Relaxed structures: YbSe

In YbSe, a fraction x of the Se atoms was replaced by S. Every composition used one cell of 8 atoms with 4 of these sites, and the atoms and the lattice relaxed.

YbSe (Fm-3m), relaxed in r2SCAN:
{"group": "Fm-3m", "cell": {"a": 5.823}, "sites": [["Se", "4a", 0, 0, 0], ["Yb", "4b", 0, 0, 0.5]]}

Yb2SeS (P4/mmm), relaxed in r2SCAN:
{"group": "P4/mmm", "cell": {"a": 4.028, "c": 5.697}, "sites": [["S", "1a", 0, 0, 0], ["Se", "1d", 0.5, 0.5, 0.5], ["Yb", "1b", 0, 0, 0.5], ["Yb", "1c", 0.5, 0.5, 0]]}

YbS (Fm-3m), relaxed in r2SCAN:
{"group": "Fm-3m", "cell": {"a": 5.558}, "sites": [["S", "4a", 0, 0, 0], ["Yb", "4b", 0, 0, 0.5]]}
